Relaxed structures: WN

In WN, one W atom in 16 (site 2 of 2) was replaced by Nb, Sb or Ta. All runs used one cell of 32 atoms, in which the atoms and the lattice relaxed.

WN (P63/mmc), relaxed in r2SCAN:
{"group": "P6_3/mmc", "cell": {"a": 2.839, "c": 11.582}, "sites": [["N", "4f", "1/3", "2/3", 0.1311], ["W", "2a", 0, 0, 0], ["W", "2b", 0, 0, 0.25]]}

Nb substituting for W (site 2 of 2) in WN (P63/mmc), 1 in 16, relaxed in r2SCAN:
{"group": "P-3m1", "cell": {"a": 5.685, "c": 11.601}, "sites": [["N", "2d", "1/3", "2/3", 0.6317], ["N", "2d", "1/3", "2/3", 0.8688], ["N", "6i", 0.1668, 0.3335, 0.131], ["N", "6i", 0.1679, 0.3357, 0.3671], ["Nb", "1b", 0, 0, 0.5], ["W", "1a", 0, 0, 0], ["W", "2c", 0, 0, 0.2499], ["W", "3e", 0, 0.5, 0], ["W", "3f", 0, 0.5, 0.5], ["W", "6i", 0.0002, 0.5001, 0.2495]]}

Nb substituting for W (site 2 of 2) in WN (P63/mmc), 1 in 16, relaxed in PBEsol:
{"group": "P-3m1", "cell": {"a": 5.671, "c": 11.499}, "sites": [["N", "2d", "1/3", "2/3", 0.6302], ["N", "2d", "1/3", "2/3", 0.8698], ["N", "6i", 0.1668, 0.3335, 0.1299], ["N", "6i", 0.1678, 0.3356, 0.3686], ["Nb", "1b", 0, 0, 0.5], ["W", "1a", 0, 0, 0], ["W", "2c", 0, 0, 0.25], ["W", "3e", 0, 0.5, 0], ["W", "3f", 0, 0.5, 0.5], ["W", "6i", 0.0002, 0.5001, 0.2496]]}

Sb substituting for W (site 2 of 2) in WN (P63/mmc), 1 in 16, relaxed in r2SCAN:
{"group": "P-3m1", "cell": {"a": 5.702, "c": 11.801}, "sites": [["N", "2d", "1/3", "2/3", 0.6351], ["N", "2d", "1/3", "2/3", 0.8703], ["N", "6i", 0.1667, 0.3334, 0.1282], ["N", "6i", 0.1736, 0.3473, 0.3551], ["Sb", "1b", 0, 0, 0.5], ["W", "1a", 0, 0, 0], ["W", "2c", 0, 0, 0.2457], ["W", "3e", 0, 0.5, 0], ["W", "3f", 0, 0.5, 0.5], ["W", "6i", 0.0019, 0.5009, 0.2445]]}

Sb substituting for W (site 2 of 2) in WN (P63/mmc), 1 in 16, relaxed in PBEsol:
{"group": "P-3m1", "cell": {"a": 5.692, "c": 11.679}, "sites": [["N", "2d", "1/3", "2/3", 0.6329], ["N", "2d", "1/3", "2/3", 0.8713], ["N", "6i", 0.1666, 0.3332, 0.1272], ["N", "6i", 0.1743, 0.3486, 0.3568], ["Sb", "1b", 0, 0, 0.5], ["W", "1a", 0, 0, 0], ["W", "2c", 0, 0, 0.2462], ["W", "3e", 0, 0.5, 0], ["W", "3f", 0, 0.5, 0.5], ["W", "6i", 0.0018, 0.5009, 0.2447]]}

Ta substituting for W (site 2 of 2) in WN (P63/mmc), 1 in 16, relaxed in r2SCAN:
{"group": "P-3m1", "cell": {"a": 5.683, "c": 11.605}, "sites": [["N", "2d", "1/3", "2/3", 0.6318], ["N", "2d", "1/3", "2/3", 0.8688], ["N", "6i", 0.1668, 0.3337, 0.3676], ["N", "6i", 0.1669, 0.3337, 0.1309], ["Ta", "1b", 0, 0, 0.5], ["W", "1a", 0, 0, 0], ["W", "2c", 0, 0, 0.2495], ["W", "3e", 0, 0.5, 0], ["W", "3f", 0, 0.5, 0.5], ["W", "6i", 0.0001, 0.5, 0.7505]]}

Ta substituting for W (site 2 of 2) in WN (P63/mmc), 1 in 16, relaxed in PBEsol:
{"group": "P-3m1", "cell": {"a": 5.67, "c": 11.507}, "sites": [["N", "2d", "1/3", "2/3", 0.6303], ["N", "2d", "1/3", "2/3", 0.8698], ["N", "6i", 0.1669, 0.3338, 0.1298], ["N", "6i", 0.1669, 0.3339, 0.3689], ["Ta", "1b", 0, 0, 0.5], ["W", "1a", 0, 0, 0], ["W", "2c", 0, 0, 0.2495], ["W", "3e", 0, 0.5, 0], ["W", "3f", 0, 0.5, 0.5], ["W", "6i", 0.0001, 0.5, 0.7504]]}
